Computed properties of SnTiBr6 (C2/m)

This crystal was modelled from SnZrBr6 (C2/m) by replacing Zr by Ti.

The geometry is from HSE06+D3 (VASP, 450 eV cutoff) under symmetry constraints. Values from r2SCAN+D3(BJ) (VASP) and the machine-learned potential PET-OMat-S+D3(BJ) follow a separate relaxation.

Computing times, on virtual CPUs of a shared Intel Xeon server
Method | k-points | One run
HSE06+D3 (VASP) | 2×2×2 | 6.7 min on 2 CPUs
r2SCAN+D3(BJ) (VASP) | 5×5×4 | 5.7 min on 1 CPU
SCAN (VASP) | 5×5×4 | 6 min on 1 CPU
TASK (VASP) | 5×5×4 | 31 min on 1 CPU
DSH (VASP) | 3×3×2 | 5.1 min on 8 CPUs
PET-OMat-S+D3(BJ) | n/a | under 1 s on 1 CPU
One run is the wall time to compute the 8-atom cell from scratch, at fixed geometry with those k-points, plus any analysis of its bands, orbitals and charges, which differs between methods. One run of DSH (VASP) leaves out the run for its permittivity. Semilocal runs correct the energies, forces and stresses of HSE06+D3 (VASP) for a coarse k-mesh, and a single run's time leaves them out.

The formation energy's elemental references include the Br2 molecule. HSE06+D3 (VASP): In tests on layered crystals, this functional mostly had a layer's own lattice within 1%, but put the layers 2 to 3% too far apart. The HSE06+D3 k-mesh is coarse, which can put its gap about 0.1 eV off.

The crystal is monoclinic (C2/m). Its primitive cell in POSCAR format:
SnTiBr6
1.0
3.4087 -5.8387 0.014
3.4087 5.8387 0.014
-1.9597 0 6.4446
Br Ti Sn
6 1 1
Direct
0.2399 0.2399 0.7817
0.7601 0.7601 0.2183
0.056 0.3628 0.2251
0.944 0.6372 0.7749
0.6372 0.944 0.7749
0.3628 0.056 0.2251
0 0 0
0.5 0.5 0.5

At 0 K, rev-vdW-DF2 in the program VASP finds it unstable, with imaginary vibration at the zone centre (down to 25i cm⁻¹).

Band gap (eV): HSE06+D3 gives 1.41, r2SCAN+D3(BJ) gives 0.76
Formation energy (eV/atom): r2SCAN+D3(BJ) gives −1.315, PET-OMat-S+D3(BJ) gives −1.264
Volume per atom (Å³): HSE06+D3 gives 32.11, r2SCAN+D3(BJ) gives 30.71, PET-OMat-S+D3(BJ) gives 30.70
Bulk modulus (GPa): HSE06+D3 gives 15, r2SCAN+D3(BJ) gives 20, PET-OMat-S+D3(BJ) gives 18

In HSE06+D3 the gap is nearly direct; the valence edge is mainly Br p and Sn s; the conduction edge is mainly Ti d. The hybrid DSH in the program VASP disagrees on the band gap, giving 1.88 eV. Local-orbital vdW-DF in the program SIESTA disagrees on the volume per atom, giving 34.64 Å³.